Relaxed structures: ScCuO2

In ScCuO2, every Sc atom was replaced by Al, Ga or Y. Each began in the structure of ScCuO2, and the atoms and the lattice relaxed within its symmetry.

YCuO2 (P63/mmc), relaxed in PBE (VASP):
{"group": "P6_3/mmc", "cell": {"a": 3.552, "c": 11.446}, "sites": [["Cu", "2c", "1/3", "2/3", 0.25], ["O", "4f", "1/3", "2/3", 0.0898], ["Y", "2a", 0, 0, 0]]}

AlCuO2 (P63/mmc), held on the lattice of ScCuO2, relaxed in PBE (VASP):
{"group": "P6_3/mmc", "cell": {"a": 3.249, "c": 11.463}, "sites": [["Al", "2a", 0, 0, 0], ["Cu", "2c", "1/3", "2/3", 0.25], ["O", "4f", "1/3", "2/3", 0.0811]]}
